Relaxed structures: Sc4In3N7

In Sc4In3N7, one N atom in 14 (site 3 of 7) was replaced by C, O or As. All runs used one cell of 28 atoms, in which the atoms and the lattice relaxed.

Sc4In3N7 (Imm2), relaxed in r2SCAN+D3(BJ):
{"group": "Imm2", "cell": {"a": 3.225, "b": 4.566, "c": 22.432}, "sites": [["In", "2a", 0, 0, 0.1414], ["In", "2a", 0, 0, 0.7143], ["In", "2a", 0, 0, 0.8588], ["N", "2b", 0, 0.5, 0.1401], ["N", "2b", 0, 0.5, 0.2863], ["N", "2b", 0, 0.5, 0.4322], ["N", "2b", 0, 0.5, 0.568], ["N", "2b", 0, 0.5, 0.7161], ["N", "2b", 0, 0.5, 0.8577], ["N", "2b", 0, 0.5, 0.9996], ["Sc", "2a", 0, 0, 0.2861], ["Sc", "2a", 0, 0, 0.4292], ["Sc", "2a", 0, 0, 0.5704], ["Sc", "2a", 0, 0, 0.9999]]}

C substituting for N (site 3 of 7) in Sc4In3N7 (Imm2), 1 in 14, spin-polarized, relaxed in r2SCAN:
28
Lattice="-3.2424 -4.6091 0 -3.2424 4.609 0 -1.6212 -2.3045 -11.2697" pbc="T T T"
N -4.864 -4.609 -11.26
Sc -4.85 -2.306 -11.256
Sc -1.635 -2.303 -11.256
N -4.864 0 -11.261
N -6.485 -2.305 -9.726
N -3.242 -2.305 -9.725
Sc -6.482 -0.01 -9.689
Sc -3.246 0.01 -9.689
N -4.864 -4.609 -8.097
In -4.863 -2.303 -8.076
N -4.864 0 -8.122
In -4.864 2.302 -8.076
N -6.485 -2.305 -6.403
N -3.242 -2.305 -6.403
In -6.483 0 -6.448
In -3.244 0 -6.448
N -4.864 0 -4.864
Sc -4.864 -2.297 -4.824
N -1.621 0 -4.792
Sc -4.864 2.297 -4.824
N -3.242 -2.305 -3.227
In -6.48 0 -3.179
In -3.247 0 -3.179
N -3.242 2.305 -3.227
Sc -4.864 -2.322 -1.6
Sc -1.621 -2.287 -1.6
C -4.864 0 -1.558
N -1.621 0 -1.511

C substituting for N (site 3 of 7) in Sc4In3N7 (Imm2), 1 in 14, spin-polarized, relaxed in PBEsol:
28
Lattice="-3.2284 -4.5893 0 -3.2285 4.5894 0 -1.6142 -2.2947 -11.2065" pbc="T T T"
N -4.843 -4.589 -11.199
Sc -4.83 -2.296 -11.197
Sc -1.627 -2.293 -11.197
N -4.843 0 -11.201
N -6.457 -2.295 -9.683
N -3.228 -2.295 -9.681
Sc -6.454 -0.009 -9.642
Sc -3.232 0.009 -9.642
N -4.843 -4.589 -8.06
N -4.843 0 -8.087
In -4.842 -2.292 -8.035
In -4.843 2.292 -8.035
N -6.457 -2.295 -6.36
N -3.228 -2.295 -6.36
In -6.456 0 -6.411
In -3.23 0 -6.411
Sc -4.842 -2.288 -4.793
N -4.843 0 -4.834
N -1.614 0 -4.761
Sc -4.843 2.288 -4.793
N -3.228 -2.295 -3.207
N -3.229 2.295 -3.207
In -6.449 0 -3.147
In -3.236 0 -3.147
Sc -4.843 -2.311 -1.591
Sc -1.614 -2.278 -1.591
C -4.843 0 -1.536
N -1.614 0 -1.49

C substituting for N (site 3 of 7) in Sc4In3N7 (Imm2), 1 in 14, spin-polarized, relaxed in r2SCAN+D3(BJ):
28
Lattice="-3.2309 -4.5904 0 -3.2308 4.5904 0 -1.6154 -2.2952 -11.2282" pbc="T T T"
N -4.846 -4.59 -11.219
Sc -4.833 -2.297 -11.215
Sc -1.629 -2.294 -11.215
N -4.846 0 -11.22
N -6.462 -2.295 -9.69
N -3.231 -2.295 -9.689
Sc -6.459 -0.01 -9.653
Sc -3.234 0.01 -9.653
N -4.846 -4.59 -8.067
N -4.846 0 -8.091
In -4.846 -2.293 -8.047
In -4.847 2.293 -8.047
N -6.462 -2.295 -6.379
N -3.231 -2.295 -6.38
In -6.461 0 -6.424
In -3.232 0 -6.424
Sc -4.846 -2.288 -4.806
N -4.846 0 -4.845
N -1.615 0 -4.775
Sc -4.846 2.288 -4.806
N -3.231 -2.295 -3.215
In -6.457 0 -3.166
In -3.236 0 -3.166
N -3.231 2.295 -3.215
Sc -4.847 -2.313 -1.594
Sc -1.615 -2.278 -1.594
C -4.846 0 -1.551
N -1.615 0 -1.506

O substituting for N (site 3 of 7) in Sc4In3N7 (Imm2), 1 in 14, spin-polarized, relaxed in r2SCAN:
28
Lattice="-3.2348 -4.5691 0 -3.2347 4.5691 0 -1.6174 -2.2846 -11.2934" pbc="T T T"
Sc -4.835 -2.284 -11.257
Sc -1.635 -2.285 -11.257
N -6.47 -2.285 -9.774
N -3.235 -2.285 -9.766
Sc -6.471 -0.008 -9.73
Sc -3.233 0.008 -9.73
N -4.852 -4.569 -8.114
In -4.852 -2.285 -8.098
In -1.618 -2.284 -8.098
N -4.852 0 -8.101
In -3.237 -4.569 -6.478
In -3.232 0 -6.478
N -6.47 -2.285 -6.406
N -3.235 -2.285 -6.404
Sc -4.852 -2.277 -4.818
N -4.852 0 -4.78
N -1.617 0 -4.841
Sc -4.852 2.277 -4.818
In -3.269 -4.569 -3.24
N -3.235 -2.285 -3.202
In -3.201 0 -3.24
N -3.235 2.285 -3.203
Sc -4.852 -2.336 -1.581
Sc -1.618 -2.233 -1.581
N -1.617 0 -1.56
O -4.852 0 -1.525
N -3.235 -2.285 -0.014
N -3.235 2.285 -0.013

O substituting for N (site 3 of 7) in Sc4In3N7 (Imm2), 1 in 14, spin-polarized, relaxed in PBEsol:
28
Lattice="-3.2203 -4.5504 0 -3.2202 4.5503 0 -1.6101 -2.2752 -11.2379" pbc="T T T"
Sc -4.814 -2.274 -11.204
Sc -1.626 -2.276 -11.204
N -6.441 -2.275 -9.738
N -3.22 -2.275 -9.729
Sc -6.442 -0.007 -9.686
Sc -3.218 0.007 -9.686
N -4.83 -4.55 -8.084
In -4.83 -2.276 -8.064
In -1.61 -2.274 -8.064
N -4.83 0 -8.071
In -3.222 -4.55 -6.448
N -6.441 -2.275 -6.367
N -3.22 -2.275 -6.365
In -3.219 0 -6.448
Sc -4.83 -2.269 -4.791
N -4.83 0 -4.754
N -1.61 0 -4.817
Sc -4.831 2.269 -4.791
In -3.255 -4.55 -3.219
N -3.22 -2.275 -3.183
In -3.185 0 -3.219
N -3.22 2.275 -3.183
Sc -4.83 -2.325 -1.571
Sc -1.61 -2.226 -1.571
O -4.83 0 -1.504
N -1.61 0 -1.541
N -3.22 -2.275 -0.014
N -3.22 2.275 -0.013

O substituting for N (site 3 of 7) in Sc4In3N7 (Imm2), 1 in 14, spin-polarized, relaxed in r2SCAN+D3(BJ):
28
Lattice="-3.2225 -4.5518 0 -3.2225 4.5518 0 -1.6113 -2.2759 -11.2487" pbc="T T T"
Sc -4.817 -2.275 -11.213
Sc -1.628 -2.277 -11.213
N -6.445 -2.276 -9.736
N -3.223 -2.276 -9.727
Sc -6.447 -0.008 -9.691
Sc -3.221 0.008 -9.691
N -4.834 -4.552 -8.081
In -4.833 -2.277 -8.067
In -1.612 -2.275 -8.067
N -4.834 0 -8.069
In -3.225 -4.552 -6.451
In -3.221 0 -6.451
N -6.445 -2.276 -6.38
N -3.223 -2.276 -6.379
Sc -4.834 -2.27 -4.8
N -4.834 0 -4.761
N -1.611 0 -4.822
Sc -4.834 2.269 -4.8
In -3.256 -4.552 -3.225
N -3.223 -2.276 -3.189
In -3.189 0 -3.225
N -3.223 2.276 -3.189
Sc -4.834 -2.326 -1.575
Sc -1.611 -2.226 -1.575
N -1.611 0 -1.554
O -4.834 0 -1.522
N -3.223 -2.276 -0.014
N -3.223 2.276 -0.013

As substituting for N (site 3 of 7) in Sc4In3N7 (Imm2), 1 in 14, relaxed in r2SCAN:
28
Lattice="-3.2838 -4.6784 0 -3.2843 4.6787 0 -1.6419 -2.3392 -11.5019" pbc="T T T"
N -4.926 -4.678 -11.406
N -4.926 0 -11.411
Sc -4.841 -2.344 -11.296
Sc -1.726 -2.334 -11.296
N -6.568 -2.339 -9.858
Sc -6.562 -0.054 -9.864
Sc -3.29 0.054 -9.864
N -3.284 -2.339 -9.83
N -4.926 -4.678 -8.254
N -4.926 0 -8.29
In -4.925 -2.339 -8.188
In -1.643 -2.339 -8.188
In -6.565 0.002 -6.653
In -3.287 -0.001 -6.653
N -6.568 -2.339 -6.541
N -3.284 -2.339 -6.54
N -4.926 0 -5.07
N -1.642 0 -4.995
Sc -4.926 -2.285 -4.938
Sc -4.926 2.285 -4.938
In -3.334 -4.678 -3.482
In -3.234 0 -3.482
N -3.284 -2.339 -3.355
N -3.284 2.339 -3.354
Sc -4.928 -2.568 -1.61
Sc -1.64 -2.11 -1.61
As -4.926 0 -1.643
N -1.642 0 -1.418

As substituting for N (site 3 of 7) in Sc4In3N7 (Imm2), 1 in 14, relaxed in PBEsol:
28
Lattice="-3.2684 -4.6592 0 -3.2689 4.6595 0 -1.6342 -2.3296 -11.4401" pbc="T T T"
N -4.903 0 -11.352
N -4.903 -4.659 -11.348
Sc -4.818 -2.334 -11.232
Sc -1.719 -2.325 -11.232
N -6.537 -2.329 -9.819
N -3.269 -2.329 -9.781
Sc -6.531 -0.053 -9.819
Sc -3.275 0.054 -9.819
N -4.903 0 -8.258
N -4.903 -4.659 -8.222
In -4.903 -2.329 -8.147
In -1.635 -2.33 -8.147
In -6.534 0.002 -6.623
In -3.272 -0.002 -6.623
N -6.537 -2.329 -6.496
N -3.269 -2.329 -6.493
N -4.903 0 -5.044
N -1.634 0 -4.975
Sc -4.902 -2.272 -4.907
Sc -4.904 2.273 -4.907
In -3.321 -4.659 -3.464
In -3.216 0 -3.464
N -3.269 -2.329 -3.325
N -3.269 2.33 -3.324
Sc -4.905 -2.563 -1.599
Sc -1.632 -2.096 -1.599
As -4.903 0 -1.629
N -1.634 0 -1.392

As substituting for N (site 3 of 7) in Sc4In3N7 (Imm2), 1 in 14, relaxed in r2SCAN+D3(BJ):
28
Lattice="-3.2715 -4.6597 0 -3.272 4.66 0 -1.6358 -2.3298 -11.4508" pbc="T T T"
N -4.907 -4.66 -11.359
N -4.908 0 -11.364
Sc -4.824 -2.334 -11.249
Sc -1.719 -2.326 -11.249
N -6.543 -2.33 -9.815
N -3.272 -2.33 -9.787
Sc -6.538 -0.052 -9.821
Sc -3.277 0.052 -9.821
N -4.908 0 -8.253
N -4.907 -4.66 -8.22
In -4.907 -2.329 -8.153
In -1.636 -2.33 -8.153
In -6.541 0.002 -6.621
In -3.274 -0.001 -6.621
N -6.543 -2.33 -6.511
N -3.272 -2.33 -6.51
N -4.908 0 -5.043
N -1.636 0 -4.974
Sc -4.908 -2.275 -4.916
Sc -4.908 2.275 -4.916
In -3.326 -4.659 -3.46
In -3.218 0 -3.46
N -3.272 -2.33 -3.337
N -3.272 2.33 -3.336
Sc -4.909 -2.554 -1.606
Sc -1.634 -2.105 -1.606
As -4.908 0 -1.632
N -1.636 0 -1.423
